Relaxed structures: Ca4O3F2

Films of Ca4O3F2 were cut with (001) or (110) faces. Each has the bulk's composition, and bare surfaces. Indices refer to the conventional cell of the ordered crystal (C2/m). The in-plane lattice was held at the bulk's, and all atoms relaxed.

The (001) surface of Ca4O3F2 (C2/m), 14.3 Å film, relaxed in HSE06:
18
Lattice="3.3758 0 0 -1.6879 5.7039 0 0 0 25.5596" pbc="T T F"
F 1.688 4.561 6.516
Ca 1.688 0.203 7.158
O 0 1.593 7.851
Ca 1.688 3.177 8.383
O 0 4.766 9.205
Ca 0 0.637 9.982
O 1.688 2.222 10.519
Ca 0 3.547 11.286
F 1.688 5.056 11.927
F 0 3.502 13.633
Ca 1.688 5.011 14.273
O 1.688 0.633 15.041
Ca 0 2.217 15.578
O 1.688 3.792 16.355
Ca 0 5.381 17.176
O 0 1.261 17.708
Ca 1.688 2.652 18.402
F 0 3.997 19.044

The (001) surface of Ca4O3F2 (C2/m), 14.3 Å film, relaxed in PBEsol:
18
Lattice="3.3527 0 0 -1.6763 5.6612 0 0 0 25.5596" pbc="T T F"
F 1.676 4.511 6.555
Ca 1.676 0.188 7.195
O 0 1.574 7.89
Ca 1.676 3.148 8.412
O 0 4.727 9.229
Ca 0 0.628 10.002
O 1.676 2.203 10.533
Ca 0 3.523 11.299
F 1.676 5.02 11.933
F 0 3.475 13.626
Ca 1.676 4.972 14.26
O 1.676 0.63 15.027
Ca 0 2.205 15.557
O 1.676 3.768 16.331
Ca 0 5.346 17.147
O 0 1.259 17.67
Ca 1.676 2.645 18.365
F 0 3.983 19.004

The (001) surface of Ca4O3F2 (C2/m), 14.3 Å film, relaxed in r2SCAN:
18
Lattice="3.3727 0 0 -1.6864 5.691 0 0 0 25.5596" pbc="T T F"
F 1.686 4.535 6.533
Ca 1.686 0.193 7.166
O 0 1.584 7.865
Ca 1.686 3.166 8.396
O 0 4.749 9.215
Ca 0 0.627 9.993
O 1.686 2.207 10.531
Ca 0 3.535 11.299
F 1.686 5.039 11.929
F 0 3.5 13.631
Ca 1.686 5.004 14.261
O 1.686 0.641 15.029
Ca 0 2.221 15.566
O 1.686 3.79 16.344
Ca 0 5.373 17.164
O 0 1.264 17.695
Ca 1.686 2.655 18.394
F 0 4.004 19.027

The (001) surface of Ca4O3F2 (C2/m), 14.3 Å film, relaxed in r2SCAN+D4:
18
Lattice="3.3647 0 0 -1.6824 5.6775 0 0 0 25.5596" pbc="T T F"
F 1.682 4.517 6.538
Ca 1.682 0.19 7.171
O 0 1.577 7.872
Ca 1.682 3.156 8.404
O 0 4.734 9.221
Ca 0 0.622 9.999
O 1.682 2.198 10.537
Ca 0 3.523 11.304
F 1.682 5.028 11.931
F 0 3.49 13.628
Ca 1.682 4.995 14.256
O 1.682 0.643 15.022
Ca 0 2.219 15.561
O 1.682 3.785 16.339
Ca 0 5.363 17.156
O 0 1.264 17.687
Ca 1.682 2.652 18.388
F 0 4.002 19.021

The (110) surface of Ca4O3F2 (C2/m), 12.6 Å film, relaxed in HSE06:
36
Lattice="5.9484 -0.0054 0 -1.3969 7.3112 0 0 0 25.0527" pbc="T T F"
F 4.074 4.619 6.397
Ca 0.958 1.197 6.659
O 0.433 6.773 7.212
Ca 3.865 2.701 7.26
O 5.053 0.903 7.74
Ca 4.664 5.93 8.195
O 2.04 2.24 8.343
Ca 2.962 0.059 8.982
F 4.783 3.684 9.019
Ca 0.049 1.787 9.726
F 2.814 5.546 9.685
Ca 2.832 3.266 10.278
O -0.416 7.082 10.255
O 4.011 1.243 10.923
O 1.116 2.697 11.62
Ca 3.816 6.493 11.58
F 3.822 4.211 12.14
Ca 2.055 0.642 12.192
Ca 5.044 2.339 12.86
F 1.88 6.082 12.913
O 0.034 0.29 13.433
Ca 1.886 3.8 13.473
O 3.088 1.739 14.13
O 0.17 3.217 14.797
Ca 2.87 7.027 14.775
Ca 1.102 1.201 15.326
F 2.888 4.747 15.367
F 0.919 6.609 16.034
Ca 4.137 2.923 16.071
O 5.059 0.742 16.71
Ca 1.039 4.363 16.857
O 2.046 2.079 17.312
Ca 3.234 0.281 17.792
O 5.269 3.52 17.841
Ca 0.193 1.79 18.394
F 1.628 5.674 18.656

The (110) surface of Ca4O3F2 (C2/m), 12.6 Å film, relaxed in PBEsol:
36
Lattice="5.9042 0 0 -1.3799 7.2577 0 0 0 25.0527" pbc="T T F"
F 4.053 4.602 6.438
Ca 0.946 1.207 6.687
O 0.435 6.738 7.241
Ca 3.838 2.689 7.289
O 5.018 0.89 7.78
Ca 4.629 5.897 8.223
O 2.024 2.226 8.375
Ca 2.942 0.066 9.006
F 4.751 3.662 9.037
Ca 0.049 1.776 9.745
F 2.795 5.51 9.704
Ca 2.817 3.249 10.295
O -0.404 7.031 10.268
O 3.983 1.239 10.934
O 1.111 2.677 11.629
Ca 3.789 6.448 11.584
F 3.8 4.186 12.143
Ca 2.041 0.637 12.194
Ca 5.008 2.33 12.859
F 1.869 6.038 12.909
O 0.034 0.29 13.424
Ca 1.88 3.776 13.469
O 3.066 1.728 14.118
O 0.169 3.194 14.785
Ca 2.852 6.976 14.758
Ca 1.096 1.191 15.308
F 2.874 4.715 15.349
Ca 4.107 2.901 16.047
F 0.918 6.562 16.016
O 5.025 0.741 16.678
Ca 1.04 4.327 16.83
O 2.031 2.077 17.273
Ca 3.211 0.278 17.764
O 5.234 3.487 17.811
Ca 0.199 1.76 18.365
F 1.616 5.623 18.614

The (110) surface of Ca4O3F2 (C2/m), 12.6 Å film, relaxed in r2SCAN:
36
Lattice="5.9356 0.0058 0 -1.3801 7.2856 0 0 0 25.0527" pbc="T T F"
F 4.081 4.628 6.416
Ca 0.951 1.195 6.654
O 0.456 6.749 7.211
Ca 3.855 2.701 7.259
O 5.041 0.895 7.757
Ca 4.674 5.916 8.214
O 2.031 2.238 8.349
Ca 2.97 0.064 8.984
F 4.775 3.676 9.022
Ca 0.052 1.784 9.729
F 2.825 5.532 9.694
Ca 2.83 3.267 10.28
O -0.393 7.05 10.255
O 4.006 1.245 10.926
O 1.113 2.693 11.621
Ca 3.822 6.473 11.583
F 3.817 4.204 12.141
Ca 2.055 0.639 12.192
Ca 5.034 2.347 12.86
F 1.893 6.067 12.911
O 0.041 0.287 13.431
Ca 1.887 3.798 13.47
O 3.083 1.74 14.127
O 0.166 3.216 14.798
Ca 2.879 7.005 14.773
Ca 1.102 1.196 15.324
F 2.884 4.739 15.359
F 0.934 6.595 16.03
Ca 4.12 2.922 16.069
O 5.058 0.748 16.704
Ca 1.035 4.356 16.839
O 2.049 2.091 17.295
Ca 3.235 0.285 17.794
O 5.253 3.522 17.842
Ca 0.203 1.785 18.398
F 1.628 5.644 18.637
